Computed properties of VCrIr10 (Imm2)

VCrIr10 was built from MoIr5 (P-62m) by replacing 50% of the Mo by V in an ordered pattern, then replacing Mo by Cr.

VASP relaxed the cell in r2SCAN, with PBE PAW potentials (V_sv, Cr, Ir), a 500 eV cutoff, Gaussian smearing of 0.1 eV. A copy was also relaxed with the machine-learned potential PET-OMat-S.

Computing times, on virtual CPUs of a shared Intel Xeon server
Method | k-points | One run
r2SCAN (VASP) | 7×7×7 | 4 min on 8 CPUs
PET-OMat-S | n/a | under 1 s on 1 CPU
One run is the wall time to compute the 12-atom cell from scratch, at fixed geometry with those k-points, plus any analysis of its bands, orbitals and charges, which differs between methods.

The properties listed below are for a state with no moment on Cr. The density of states is a broadened average over interpolated bands, and can be 20% or more from the value at the Fermi level itself.

data_VCrIr10
_symmetry_space_group_name_H-M 'Imm2'
_symmetry_Int_Tables_number 44
_cell_length_a 8.178
_cell_length_b 8.656
_cell_length_c 4.723
_cell_angle_alpha 90
_cell_angle_beta 90
_cell_angle_gamma 90
loop_
_atom_site_label
_atom_site_fract_x
_atom_site_fract_y
_atom_site_fract_z
V1 0 0 0.0002
Cr1 0.5 0 0.4996
Ir1 0.3335 0 0.0007
Ir2 0.1672 0 0.4992
Ir3 0 0.2502 0.6693
Ir4 0.1653 0.2511 0.1655

At 0 K, PET-OMat-S finds no imaginary vibration in a supercell of 24 atoms.

Property | r2SCAN | PET-OMat-S
Formation energy (eV/atom) | −0.179 | −0.202
Volume per atom (Å³) | 13.93 | 14.15
Bulk modulus (GPa) | n/a | 328
Density of states within 0.4 eV of E_F (states/eV per atom) | 0.85 | n/a

It has no band gap in r2SCAN, and the states at the Fermi level are mainly Ir d.